TaVNi12Ga2 (I4/mmm)

This crystal was derived from WNi6Ga (P4/mmm) by replacing 50% of the W by Ta in an ordered pattern, then replacing W by V.

We optimised the atoms and lattice with plane-wave r2SCAN in VASP, keeping the symmetry. For comparison we relaxed it with PBEsol (VASP) and the machine-learned potential MACE-MPA-0.

Computing times, on virtual CPUs of a shared AMD EPYC server
Method | k-points | One run
r2SCAN (VASP) | 6×6×6 | not given
r2SCAN (GPAW) | 6×6×6 | 36 min on 8 CPUs
PBEsol (VASP) | 6×6×6 | not given
MACE-MPA-0 | n/a | under 1 s on 1 CPU
One run is the wall time to compute the 16-atom cell from scratch, at fixed geometry with those k-points, plus any analysis of its bands, orbitals and charges, which differs between methods.

The properties listed below are for a state with no moment on Ni. The density of states is a broadened average over interpolated bands, and can be 20% or more from the value at the Fermi level itself. A review of the runs doubts the density of states, as the average over energy may be far from the value at the Fermi level itself, and can even change the other way.

Tetragonal, I4/mmm (No. 139), with a = 5.050 Å, c = 14.118 Å
Ni 4c (0, 1/2, 0), 4d (0, 1/2, 1/4), 16m (0.255, 0.255, 0.1245)
Ga 4e (0, 0, 0.2468)
Ta 2a (0, 0, 0)
V 2b (0, 0, 1/2)

Property | r2SCAN | PBEsol | MACE-MPA-0
Formation energy (eV/atom) | −0.311 | −0.361 | −0.321
Volume per atom (Å³) | 11.25 | 11.15 | 11.61
Bulk modulus (GPa) | n/a | n/a | 197
Density of states within 0.4 eV of E_F (states/eV per atom) | 0.55 | 0.57 | n/a

It has no band gap in r2SCAN, and the states at the Fermi level are mainly Ni d.

At 0 K, MACE-MPA-0 finds no imaginary vibration in a supercell of 64 atoms.